Na2InSbI3Br3 (P1)

Na2InSbI3Br3 was modelled from Na2InBiI6 (R3) by replacing Bi by Sb, then replacing 50% of the I by Br in an ordered pattern.

Method
Structure relaxed by r2SCAN in our DFT code. Also run on that structure: G0W0@r2SCAN (VASP). Relaxed separately: PBEsol (our DFT code).

Computing times, on virtual CPUs of a shared AMD EPYC server
Method | k-points | One run
r2SCAN (our DFT code) | 4×4×4 | 3.2 min on 1 CPU
PBEsol (our DFT code) | 4×4×4 | 2 min on 1 CPU
MS2 (GPAW) | 4×4×4 | not given
TASK (VASP) | 4×4×4 | not given
HSE06 (our DFT code) | 2×2×2 | 60 s on 1 CPU
DSH (our DFT code) | 2×2×2 | 1.7 min on 1 CPU
G0W0@r2SCAN (VASP) | 2×2×2 | not given
evGW0@PBEsol (VASP) | 2×2×2 | not given
One run is the wall time to compute the 10-atom cell from scratch, at fixed geometry with those k-points, plus any analysis of its bands, orbitals and charges, which differs between methods. One run of DSH (our DFT code) leaves out the run for its permittivity.

The G0W0@r2SCAN gap is rough, as its basis and k-mesh aren't fully converged. Spin-orbit coupling is left out of the properties listed below, though the crystal holds I and Sb. The formation energy's elemental references include the Br2 molecule and the I2 molecule.

Structure
Triclinic, P1 (No. 1), with a = 7.684 Å, b = 7.704 Å, c = 8.471 Å, α = 116.9°, β = 90.1°, γ = 118.7°
Na (0.024, 0.001, 0.016), (0.439, 0.946, 0.424)
In (0.177, 0.384, 0.546)
I (0.770, 0.838, 0.268), (0.286, 0.167, 0.771), (0.629, 0.892, 0.773)
Br (0.421, 0.202, 0.264), (0.063, 0.475, 0.234), (0.883, 0.497, 0.805)
Sb (0.684, 0.349, 0.025)

Properties
Property | r2SCAN | G0W0@r2SCAN | PBEsol
Band gap (eV) | 1.69 | 2.62 | 1.19
Formation energy (eV/atom) | −1.090 | n/a | −0.988
Volume per atom (Å³) | 37.69 | n/a | 36.29
Bulk modulus (GPa) | n/a | n/a | 14

In r2SCAN the gap is nearly direct; the valence edge is mainly I p, In s and Br p. The self-consistent evGW0@PBEsol in the program VASP gives a band gap of 2.58 eV. Local-orbital LDA in the program SIESTA disagrees on the volume per atom, giving 32.56 Å³.

Stability
At 0 K, r2SCAN finds no imaginary vibration at the zone centre. Its r2SCAN energy of mixing from Na2InSbI6 and Na2InSbBr6 in the R3 structure is +12 meV/atom.